Relaxed structures: YMn2GeSi

The outermost plane of Mn on both faces of a (100) film of YMn2GeSi was replaced by Cr, Fe or Re. The film has 20 atoms in its cell. They relaxed, at the in-plane lattice that an earlier step gave it.

A (100) film of YMn2GeSi, about 8 Å thick, spin-polarized, relaxed in PBEsol:
20
Lattice="10.4374 0 0 0 3.8641 0 0 0 18.7957" pbc="T T F"
Ge 1.301 1.932 6.367
Si 9.18 1.932 6.425
Mn 7.889 0 6.617
Mn 2.665 0 6.655
Y 5.177 1.932 6.703
Y 0.018 0 8.301
Mn 2.708 1.932 8.429
Mn 7.85 1.932 8.392
Ge 6.437 0 8.537
Si 3.991 0 8.568
Si 9.209 1.932 10.228
Ge 1.218 1.932 10.259
Mn 2.631 0 10.403
Mn 7.927 0 10.367
Y 5.237 1.932 10.495
Y 10.396 0 12.093
Mn 7.884 1.932 12.14
Mn 2.67 1.932 12.179
Si 3.961 0 12.371
Ge 6.52 0 12.429

A (100) film of YMn2GeSi, about 8 Å thick, spin-polarized, relaxed in r2SCAN (doubtful):
20
Lattice="10.4374 0 0 0 3.8641 0 0 0 18.7957" pbc="T T F"
Ge 1.223 1.932 6.151
Si 9.237 1.932 6.242
Mn 2.682 0 6.345
Mn 7.829 0 6.277
Y 5.218 1.932 6.429
Y 0.018 0 8.324
Mn 2.604 1.932 8.347
Si 4.032 0 8.388
Ge 6.418 0 8.382
Mn 7.953 1.932 8.367
Mn 2.734 0 10.429
Mn 7.822 0 10.449
Ge 1.2 1.932 10.414
Si 9.251 1.932 10.407
Y 5.236 1.932 10.472
Y -0.001 0 12.367
Mn 2.611 1.932 12.519
Mn 7.9 1.932 12.451
Si 4.019 0 12.554
Ge 6.442 0 12.645

A (100) film of YMn2GeSi, about 8 Å thick, with Cr for the outermost Mn, spin-polarized, relaxed in PBEsol:
20
Lattice="10.4374 0 0 0 3.8641 0 0 0 19.0616" pbc="T T F"
Ge 1.272 1.932 6.499
Cr 2.712 0 6.63
Cr 7.823 0 6.607
Si 9.188 1.932 6.559
Y 5.209 1.932 6.776
Y 0.015 0 8.458
Mn 7.883 1.932 8.541
Si 3.975 0 8.644
Ge 6.456 0 8.64
Mn 2.681 1.932 8.55
Ge 1.238 1.932 10.422
Si 9.194 1.932 10.418
Mn 2.664 0 10.52
Mn 7.899 0 10.511
Y 5.233 1.932 10.603
Y 10.428 0 12.286
Cr 7.931 1.932 12.432
Si 3.97 0 12.502
Cr 2.604 1.932 12.454
Ge 6.491 0 12.563

A (100) film of YMn2GeSi, about 8 Å thick, with Cr for the outermost Mn, spin-polarized, relaxed in r2SCAN (doubtful):
20
Lattice="10.4374 0 0 0 3.8641 0 0 0 19.0616" pbc="T T F"
Ge 1.232 1.932 6.33
Cr 2.708 0 6.44
Cr 7.795 0 6.404
Si 9.22 1.932 6.427
Y 5.219 1.932 6.573
Y 0.023 0 8.427
Si 4.021 0 8.527
Ge 6.426 0 8.535
Mn 2.623 1.932 8.496
Mn 7.946 1.932 8.519
Mn 2.728 0 10.543
Ge 1.208 1.932 10.527
Si 9.239 1.932 10.534
Mn 7.842 0 10.566
Y 5.242 1.932 10.634
Y 0 0 12.489
Si 4.001 0 12.635
Cr 7.927 1.932 12.622
Ge 6.451 0 12.732
Cr 2.577 1.932 12.658

A (100) film of YMn2GeSi, about 8 Å thick, with Fe for the outermost Mn, spin-polarized, relaxed in PBEsol:
20
Lattice="10.4374 0 0 0 3.8641 0 0 0 19.0616" pbc="T T F"
Ge 1.342 1.932 6.491
Si 9.161 1.932 6.55
Fe 7.98 0 6.937
Y 5.149 1.932 6.86
Fe 2.596 0 6.986
Y 0.019 0 8.402
Mn 7.842 1.932 8.509
Mn 2.705 1.932 8.562
Si 4.005 0 8.733
Ge 6.416 0 8.674
Si 9.223 1.932 10.328
Ge 1.197 1.932 10.388
Mn 7.924 0 10.5
Mn 2.623 0 10.552
Y 5.237 1.932 10.66
Fe 2.762 1.932 12.124
Fe 7.815 1.932 12.075
Y 10.368 0 12.201
Si 3.942 0 12.512
Ge 6.56 0 12.571

A (100) film of YMn2GeSi, about 8 Å thick, with Fe for the outermost Mn, spin-polarized, relaxed in r2SCAN (doubtful):
20
Lattice="10.4374 0 0 0 3.8641 0 0 0 19.0616" pbc="T T F"
Ge 1.301 1.932 6.286
Si 9.198 1.932 6.363
Y 5.153 1.932 6.649
Fe 8.008 0 6.732
Fe 2.578 0 6.777
Y 0.026 0 8.419
Ge 6.402 0 8.544
Mn 2.612 1.932 8.499
Mn 7.917 1.932 8.457
Si 4.02 0 8.599
Ge 1.184 1.932 10.517
Si 9.239 1.932 10.463
Mn 2.699 0 10.604
Mn 7.83 0 10.562
Y 5.244 1.932 10.643
Fe 2.789 1.932 12.33
Fe 7.797 1.932 12.285
Y 10.372 0 12.412
Si 3.98 0 12.699
Ge 6.52 0 12.776

A (100) film of YMn2GeSi, about 8 Å thick, with Re for the outermost Mn, relaxed in PBEsol:
20
Lattice="10.4374 0 0 0 3.8641 0 0 0 19.0616" pbc="T T F"
Ge 1.259 1.932 6.116
Si 9.194 1.932 6.177
Re 7.861 0 6.843
Re 2.676 0 6.873
Y 5.235 1.932 6.854
Y 0.012 0 8.236
Mn 2.632 1.932 8.279
Mn 7.921 1.932 8.255
Si 3.983 0 8.881
Ge 6.442 0 8.881
Ge 1.223 1.932 10.18
Si 9.202 1.932 10.181
Mn 2.702 0 10.806
Mn 7.851 0 10.782
Y 5.23 1.932 10.826
Y 0.016 0 12.208
Re 2.642 1.932 12.218
Re 7.895 1.932 12.189
Si 3.975 0 12.885
Ge 6.478 0 12.946

A (100) film of YMn2GeSi, about 8 Å thick, with Re for the outermost Mn, relaxed in r2SCAN:
20
Lattice="10.4374 0 0 0 3.8641 0 0 0 19.0616" pbc="T T F"
Ge 1.258 1.932 6.063
Si 9.194 1.932 6.125
Re 2.669 0 6.839
Re 7.87 0 6.809
Y 5.236 1.932 6.813
Y 0.014 0 8.222
Mn 2.61 1.932 8.249
Mn 7.944 1.932 8.224
Si 3.971 0 8.864
Ge 6.448 0 8.866
Ge 1.23 1.932 10.196
Si 9.189 1.932 10.198
Mn 2.726 0 10.838
Mn 7.829 0 10.813
Y 5.233 1.932 10.839
Y 0.017 0 12.249
Re 7.888 1.932 12.223
Re 2.651 1.932 12.252
Si 3.976 0 12.936
Ge 6.477 0 12.999
